Relaxed structures: PbCdS2

In PbCdS2, every Cd atom was replaced by Mg, Zn or Hg. Each began in the structure of PbCdS2, and the atoms and the lattice relaxed within its symmetry.

PbZnS2 (P3m1), held on the lattice of PbCdS2, relaxed in PBEsol (GPAW):
{"group": "P3m1", "cell": {"a": 4.153, "c": 7.747}, "sites": [["Pb", "1b", "1/3", "2/3", 0.4971], ["S", "1a", 0, 0, 0.3207], ["S", "1b", "1/3", "2/3", 0.9327], ["Zn", "1a", 0, 0, 0.0034]]}
